Relaxed structures: FeCo2Ga3

In FeCo2Ga3, every Fe atom was replaced by Ni or Ru. Each began in the structure of FeCo2Ga3, and the atoms and the lattice relaxed within its symmetry.

RuCo2Ga3 (P4/mmm), relaxed in r2SCAN:
{"group": "P4/mmm", "cell": {"a": 2.914, "c": 8.631}, "sites": [["Co", "2g", 0, 0, 0.3405], ["Ga", "1d", 0.5, 0.5, 0.5], ["Ga", "2h", 0.5, 0.5, 0.1757], ["Ru", "1a", 0, 0, 0]]}

RuCo2Ga3 (P4/mmm), relaxed in HSE06:
{"group": "P4/mmm", "cell": {"a": 2.921, "c": 8.568}, "sites": [["Co", "2g", 0, 0, 0.3406], ["Ga", "1d", 0.5, 0.5, 0.5], ["Ga", "2h", 0.5, 0.5, 0.1725], ["Ru", "1a", 0, 0, 0]]}
